Crystal record: Sn5PbS3Se2Te (Cm)

This crystal was modelled from Pb6S3Se2Te (C2/m; itself made from Pb2SSe by substitution) by replacing 83.3% of the Pb by Sn in an ordered pattern.

How was it computed?
The geometry is from PBEsol (VASP, 450 eV cutoff) under symmetry constraints. Single-point runs followed with the hybrid HSE06@PBE (GPAW). Values from the machine-learned potential PET-MAD-S 1.6 follow a separate relaxation.

Computing times, on virtual CPUs of a shared server
Method | k-points | One run
PBEsol (VASP) | 6×6×2 | not given
HSE06@PBE (GPAW) | 3×3×1 | 92 s on 4 CPUs
PET-MAD-S 1.6 | n/a | under 1 s on 1 CPU
One run is the wall time to compute the 12-atom cell from scratch, at fixed geometry with those k-points, plus any analysis of its bands, orbitals and charges, which differs between methods.

The HSE06@PBE k-mesh misses a band edge, which was reached by a step of 0.20 eV along the PBEsol bands. Spin-orbit coupling is left out of the properties listed below, though the crystal holds Pb and Te. The formation energy's elemental references include the S8 molecule. A review of the runs doubts the band gap from HSE06@PBE (GPAW), as the step to a band edge, which was taken from another method's bands, may not hold here.

What does the calculation predict?
Property | Method and value
Band gap (eV) | HSE06@PBE gives 0.19
Formation energy (eV/atom) | PBEsol gives −0.427, PET-MAD-S 1.6 gives −0.440
Volume per atom (Å³) | PBEsol gives 26.03, PET-MAD-S 1.6 gives 28.33
Bulk modulus (GPa) | PET-MAD-S 1.6 gives 22

What is known of its stability?
At 0 K, PET-MAD-S 1.6 finds no imaginary vibration in a supercell of 48 atoms.

Where are the atoms?
data_Sn5PbS3Se2Te
_symmetry_space_group_name_H-M 'Cm'
_symmetry_Int_Tables_number 8
_cell_length_a 13.823
_cell_length_b 4.19
_cell_length_c 11.901
_cell_angle_alpha 90
_cell_angle_beta 115
_cell_angle_gamma 90
loop_
_atom_site_label
_atom_site_fract_x
_atom_site_fract_y
_atom_site_fract_z
S1 0.6583 0 0.8218
S2 0.0051 0 0.5003
S3 0.3386 0 0.1669
Se1 0.3321 0 0.6692
Se2 0.6638 0 0.327
Te1 0.9991 0 0.9976
Sn1 0.0031 0 0.742
Sn2 0.3183 0 0.915
Pb1 0.339 0 0.4193
Sn3 0.665 0 0.5892
Sn4 0.6809 0 0.0927
Sn5 0.9967 0 0.2589